ScAg8Zn2 (C2/m)

The starting structure is a calculated one from the Alexandria database (agm005969239).

How was it computed?
We optimised the atoms and lattice with plane-wave r2SCAN in our DFT code, keeping the symmetry. We then ran the hybrid HSEsol (our DFT code) on the result. For comparison we relaxed it with PBEsol (our DFT code) and the machine-learned potential PET-OMAD-S.

Computing times, on virtual CPUs of a shared AMD EPYC server
Method | k-points | One run
r2SCAN (our DFT code) | 8×8×5 | 81 s on 2 CPUs
r2SCAN (VASP) | 8×8×5 | not given
PBEsol (our DFT code) | 8×8×5 | 1.8 min on 1 CPU
r2SCAN+SOC (our DFT code) | 8×8×5 | 1.7 min on 6 CPUs
HSE06 (our DFT code) | 8×8×5 | 61 s on 16 CPUs
HSEsol (our DFT code) | 8×8×5 | 61 s on 16 CPUs
PET-OMAD-S | n/a | under 1 s on 1 CPU
One run is the wall time to compute the 11-atom cell from scratch, at fixed geometry with those k-points, plus any analysis of its bands, orbitals and charges, which differs between methods.

HSEsol tends to make a metal's bands too wide and its moments too large, so a GGA is often nearer to measurement. HSEsol is HSE06's screened hybrid on PBEsol in place of PBE. The density of states is a broadened average over interpolated bands, and can be 20% or more from the value at the Fermi level itself.

Where are the atoms?
The crystal is monoclinic, C2/m (No. 12), with a = 14.599 Å, b = 4.007 Å, c = 6.726 Å, β = 108.6°. Its sites are Sc 2a (0, 0, 0); Zn 4i (0.2753, 0, 0.351); Ag 4i (0.0993, 0, 0.466), 4i (0.8179, 0, 0.083), 4i (0.6449, 0, 0.208), 4i (0.4544, 0, 0.273).

What does the calculation predict?
Property | r2SCAN | PBEsol | PET-OMAD-S | HSEsol
Formation energy (eV/atom) | −0.080 | −0.117 | −0.122 | n/a
Volume per atom (Å³) | 16.95 | 16.43 | 16.38 | n/a
Bulk modulus (GPa) | n/a | 113 | 108 | n/a
Density of states within 0.4 eV of E_F (states/eV per atom) | 0.29 | 0.30 | n/a | 0.24
Shear modulus (GPa) | n/a | 36 | 36 | n/a
Debye temperature from elasticity (K) | n/a | 255 | 254 | n/a
Highest phonon at Γ (cm⁻¹) | n/a | 227 | 236 | n/a

It has no band gap in r2SCAN. It has none in HSE06 or HSEsol either.

What is known of its stability?
At 0 K, PBEsol finds no imaginary vibration at the zone centre.